Li4HCl3 (Pm-3m)

Li4HCl3 was derived from LiCl (Fm-3m) by replacing 25% of the Cl by H in an ordered pattern.

Method
PBEsol: plane-wave DFT (VASP), gave the structure
HSE06@PBE: hybrid DFT (GPAW), at the PBEsol geometry
PET-OMAD-S: machine-learned potential, relaxed for itself
r2SCAN+rVV10: meta-GGA DFT (VASP), at the PBEsol geometry

Computing times, on virtual CPUs of a shared server
Method | k-points | One run
PBEsol (VASP) | 6×6×6 | not given
r2SCAN+rVV10 (VASP) | 6×6×6 | not given
HSE06@PBE (GPAW) | 3×3×3 | 24 s on 1 CPU
PET-OMAD-S | n/a | under 1 s on 1 CPU
One run is the wall time to compute the 8-atom cell from scratch, at fixed geometry with those k-points, plus any analysis of its bands, orbitals and charges, which differs between methods.

A machine-learned potential finds that this structure, once disturbed, distorts and gains at least 27 meV per atom. The HSE06@PBE k-mesh misses a band edge, which was reached by a step of 0.47 eV along the PBEsol bands. In PBEsol, the conduction edge lies off the points of symmetry and was only roughly located, which at times puts the electron mass 10% or more off.

Structure
Cubic, Pm-3m (No. 221), with a = 4.924 Å
Li 1a (0, 0, 0), 3c (0, 1/2, 1/2)
H 1b (1/2, 1/2, 1/2)
Cl 3d (0, 0, 1/2)

Stability
At 0 K, PBEsol finds it unstable, with imaginary vibration at the zone centre (down to 242i cm⁻¹).

Properties
Property | Method and value
Band gap (eV) | PBEsol gives 4.70, HSE06@PBE gives 5.97, r2SCAN+rVV10 gives 5.48
Formation energy (eV/atom) | PBEsol gives −1.447, PET-OMAD-S gives −1.442
Volume per atom (Å³) | PBEsol gives 14.92, PET-OMAD-S gives 15.03
Bulk modulus (GPa) | PBEsol gives 35, PET-OMAD-S gives 35
Harmonic-mean electron mass (m_e) | PBEsol gives 0.513, r2SCAN+rVV10 gives 0.517
Harmonic-mean hole mass (m_e) | PBEsol gives 1.47, r2SCAN+rVV10 gives 1.61
Long-wavelength refractive index | PBEsol gives 1.80
Shear modulus (GPa) | PBEsol gives 25, PET-OMAD-S gives 24

In PBEsol the gap is indirect; the valence edge is mainly H s and Cl p. Local-orbital PBE+D3(BJ) in the program CP2K disagrees on the harmonic-mean electron mass, giving 0.679 m_e.